Relaxed structures: Mo3Ga

Hydrostatic pressure was applied to Mo3Ga. The atoms and the lattice relaxed at each pressure.

Mo3Ga (Pm-3n), at 1.5 GPa, relaxed in PBE (GPAW):
{"group": "Pm-3n", "cell": {"a": 4.954}, "sites": [["Ga", "2a", 0, 0, 0], ["Mo", "6c", 0, 0.5, 0.25]]}

Mo3Ga (Pm-3n), at 1.5 GPa, relaxed in PBEsol (VASP):
{"group": "Pm-3n", "cell": {"a": 4.902}, "sites": [["Ga", "2a", 0, 0, 0], ["Mo", "6c", 0, 0.5, 0.25]]}

Mo3Ga (Pm-3n), at 1.5 GPa, relaxed in LDA (SIESTA):
{"group": "Pm-3n", "cell": {"a": 4.886}, "sites": [["Ga", "2a", 0, 0, 0], ["Mo", "6c", 0, 0.5, 0.25]]}

Mo3Ga (Pm-3n), at 3 GPa, relaxed in PBE (GPAW):
{"group": "Pm-3n", "cell": {"a": 4.943}, "sites": [["Ga", "2a", 0, 0, 0], ["Mo", "6c", 0, 0.5, 0.25]]}

Mo3Ga (Pm-3n), at 3 GPa, relaxed in PBEsol (VASP):
{"group": "Pm-3n", "cell": {"a": 4.892}, "sites": [["Ga", "2a", 0, 0, 0], ["Mo", "6c", 0, 0.5, 0.25]]}

Mo3Ga (Pm-3n), at 3 GPa, relaxed in LDA (SIESTA):
{"group": "Pm-3n", "cell": {"a": 4.876}, "sites": [["Ga", "2a", 0, 0, 0], ["Mo", "6c", 0, 0.5, 0.25]]}

Mo3Ga (Pm-3n), at 4.5 GPa, relaxed in PBE (GPAW):
{"group": "Pm-3n", "cell": {"a": 4.933}, "sites": [["Ga", "2a", 0, 0, 0], ["Mo", "6c", 0, 0.5, 0.25]]}

Mo3Ga (Pm-3n), at 4.5 GPa, relaxed in PBEsol (VASP):
{"group": "Pm-3n", "cell": {"a": 4.883}, "sites": [["Ga", "2a", 0, 0, 0], ["Mo", "6c", 0, 0.5, 0.25]]}

Mo3Ga (Pm-3n), at 4.5 GPa, relaxed in r2SCAN (VASP):
{"group": "Pm-3n", "cell": {"a": 4.915}, "sites": [["Ga", "2a", 0, 0, 0], ["Mo", "6c", 0, 0.5, 0.25]]}

Mo3Ga (Pm-3n), at 4.5 GPa, relaxed in LDA (SIESTA):
{"group": "Pm-3n", "cell": {"a": 4.867}, "sites": [["Ga", "2a", 0, 0, 0], ["Mo", "6c", 0, 0.5, 0.25]]}
